Relaxed structures: LaCu2Si2

In LaCu2Si2, every Cu atom was replaced by Co, Ni, Pd or Au. Each began in the structure of LaCu2Si2, and the atoms and the lattice relaxed within its symmetry.

LaAu2Si2 (I4/mmm), relaxed in PBEsol (GPAW):
{"group": "I4/mmm", "cell": {"a": 4.333, "c": 10.229}, "sites": [["Au", "4d", 0, 0.5, 0.25], ["La", "2a", 0, 0, 0], ["Si", "4e", 0, 0, 0.3848]]}

LaAu2Si2 (I4/mmm), held on the lattice of LaCu2Si2, relaxed in PBE (our DFT code):
{"group": "I4/mmm", "cell": {"a": 4.162, "c": 9.946}, "sites": [["Au", "4d", 0, 0.5, 0.25], ["La", "2a", 0, 0, 0], ["Si", "4e", 0, 0, 0.3872]]}
